HfPdNiAl (P-6m2)

The starting structure is a calculated one from the Open Quantum Materials Database.

The geometry is from r2SCAN (our DFT code, 500 eV cutoff) under symmetry constraints. Single-point runs followed with the hybrid HSE06 (our DFT code). Values from PBEsol (our DFT code) follow a separate relaxation.

Computing times, on virtual CPUs of a shared AMD EPYC server
Method | k-points | One run
r2SCAN (our DFT code) | 11×11×5 | 76 s on 1 CPU
r2SCAN (VASP) | 11×11×5 | not given
PBEsol (our DFT code) | 11×11×5 | 50 s on 1 CPU
v2-sregTM (VASP) | 11×11×5 | not given
r2SCAN (our DFT code, second run) | 11×11×5 | 50 s on 1 CPU
HSE06 (our DFT code) | 10×10×5 | 90 s on 12 CPUs
HISS (our DFT code) | 10×10×5 | 1.9 min on 12 CPUs
One run is the wall time to compute the 8-atom cell from scratch, at fixed geometry with those k-points, plus any analysis of its bands, orbitals and charges, which differs between methods.

The properties listed below are for a state with no moment on Ni. HSE06 tends to make a metal's bands too wide and its moments too large, so a GGA is often nearer to measurement. The density of states is a broadened average over interpolated bands, and can be 20% or more from the value at the Fermi level itself.

The crystal is hexagonal (P-6m2). Its primitive cell in JSON:
{"lattice_angstrom": [[4.1559, 0.0, 0.0], [-2.078, 3.5991, 0.0], [0.0, 0.0, 8.3198]], "species": ["Al", "Al", "Ni", "Ni", "Pd", "Pd", "Hf", "Hf"], "fractional": [[0.6667, 0.3333, 0.2694], [0.6667, 0.3333, 0.7306], [0.0, 0.0, 0.34], [0.0, 0.0, 0.66], [0.3333, 0.6667, 0.1679], [0.3333, 0.6667, 0.8321], [0.0, 0.0, 0.0], [0.3333, 0.6667, 0.5]]}

Property | Method and value
Formation energy (eV/atom) | r2SCAN gives −0.726, PBEsol gives −0.723
Volume per atom (Å³) | r2SCAN gives 15.56, PBEsol gives 15.35
Bulk modulus (GPa) | PBEsol gives 168
Density of states at E_F (states/eV per atom) | r2SCAN gives 0.56, HSE06 gives 0.45, PBEsol gives 0.60
Shear modulus (GPa) | PBEsol gives 63
Debye temperature from elasticity (K) | PBEsol gives 338

It has no band gap in r2SCAN. It has none in HSE06 or HISS either.

At 0 K, PBEsol finds no imaginary vibration at the zone centre.